Relaxed structures: VSnO2

In VSnO2, every Sn atom was replaced by Si or Pb. Each began in the structure of VSnO2, and the atoms and the lattice relaxed within its symmetry.

VSnO2 (R-3m), spin-polarized, relaxed in HSE06 (our DFT code):
{"group": "R-3m", "cell": {"a": 3.083, "c": 19.786}, "sites": [["O", "6c", 0, 0, 0.1159], ["Sn", "3a", 0, 0, 0], ["V", "3b", 0, 0, 0.5]]}

VSnO2 (R-3m), spin-polarized, relaxed in HISS (our DFT code):
{"group": "R-3m", "cell": {"a": 3.075, "c": 19.705}, "sites": [["O", "6c", 0, 0, 0.1158], ["Sn", "3a", 0, 0, 0], ["V", "3b", 0, 0, 0.5]]}

VSnO2 (R-3m), spin-polarized, relaxed in LDA (SIESTA):
{"group": "R-3m", "cell": {"a": 3.01, "c": 20.002}, "sites": [["O", "6c", 0, 0, 0.117], ["Sn", "3a", 0, 0, 0], ["V", "3b", 0, 0, 0.5]]}

VSiO2 (R-3m), unstable to distortion according to a learned potential, relaxed in HSE06 (our DFT code):
{"group": "R-3m", "cell": {"a": 2.671, "c": 18.261}, "sites": [["O", "6c", 0, 0, 0.0969], ["Si", "3a", 0, 0, 0], ["V", "3b", 0, 0, 0.5]]}

VPbO2 (R-3m), spin-polarized, relaxed in HSE06 (our DFT code):
{"group": "R-3m", "cell": {"a": 3.129, "c": 20.398}, "sites": [["O", "6c", 0, 0, 0.1183], ["Pb", "3a", 0, 0, 0], ["V", "3b", 0, 0, 0.5]]}

VPbO2 (R-3m), spin-polarized, relaxed in HISS (our DFT code):
{"group": "R-3m", "cell": {"a": 3.122, "c": 20.314}, "sites": [["O", "6c", 0, 0, 0.1181], ["Pb", "3a", 0, 0, 0], ["V", "3b", 0, 0, 0.5]]}

VPbO2 (R-3m), spin-polarized, relaxed in LDA (SIESTA):
{"group": "R-3m", "cell": {"a": 3.065, "c": 20.539}, "sites": [["O", "6c", 0, 0, 0.1205], ["Pb", "3a", 0, 0, 0], ["V", "3b", 0, 0, 0.5]]}
